Ta8Ge3C (P422)

This crystal was modelled from Ta2Si (I4/mcm) by replacing 25% of the Si by Co in an ordered pattern, then replacing Co by C, then replacing Si by Ge.

How was it computed?
We optimised the atoms and lattice with plane-wave r2SCAN in our DFT code, keeping the symmetry. For comparison we relaxed it with the hybrid HSE06 (our DFT code) and PBEsol (our DFT code).

Computing times, on virtual CPUs of a shared AMD EPYC server
Method | k-points | One run
r2SCAN (our DFT code) | 6×5×5 | 81 s on 1 CPU
PBEsol (our DFT code) | 6×5×5 | 38 s on 1 CPU
OFR2 (VASP) | 6×5×5 | not given
r2SCAN+rVV10 (our DFT code) | 6×5×5 | 63 s on 1 CPU
HSE06 (our DFT code) | 6×5×5 | 2.2 min on 6 CPUs
One run is the wall time to compute the 12-atom cell from scratch, at fixed geometry with those k-points, plus any analysis of its bands, orbitals and charges, which differs between methods.

The formation energy's elemental references include diamond-cubic C. HSE06 tends to make a metal's bands too wide and its moments too large, so a GGA is often nearer to measurement. The density of states is a broadened average over interpolated bands, and can be 20% or more from the value at the Fermi level itself.

Where are the atoms?
data_Ta8Ge3C
_symmetry_space_group_name_H-M 'P422'
_symmetry_Int_Tables_number 89
_cell_length_a 6.051
_cell_length_b 6.051
_cell_length_c 5.182
_cell_angle_alpha 90
_cell_angle_beta 90
_cell_angle_gamma 90
loop_
_atom_site_label
_atom_site_fract_x
_atom_site_fract_y
_atom_site_fract_z
C1 0 0 0
Ge1 0.5 0.5 0.5
Ge2 0 0 0.5
Ge3 0.5 0.5 0
Ta1 0.1504 0.325 0.2388

What does the calculation predict?
Formation energy (eV/atom): r2SCAN gives −0.227, HSE06 gives −0.286, PBEsol gives −0.236
Volume per atom (Å³): r2SCAN gives 15.81, HSE06 gives 15.76, PBEsol gives 15.58
Bulk modulus (GPa): HSE06 gives 229, PBEsol gives 225
Density of states within 0.4 eV of E_F (states/eV per atom): r2SCAN gives 0.47, HSE06 gives 0.39, PBEsol gives 0.50
Shear modulus (GPa): HSE06 gives 108, PBEsol gives 104
Debye temperature from elasticity (K): HSE06 gives 359, PBEsol gives 352

It has no band gap in r2SCAN, and the states at the Fermi level are mainly Ta d. It has none in HSE06 either.

What is known of its stability?
At 0 K, r2SCAN finds no imaginary vibration at the zone centre.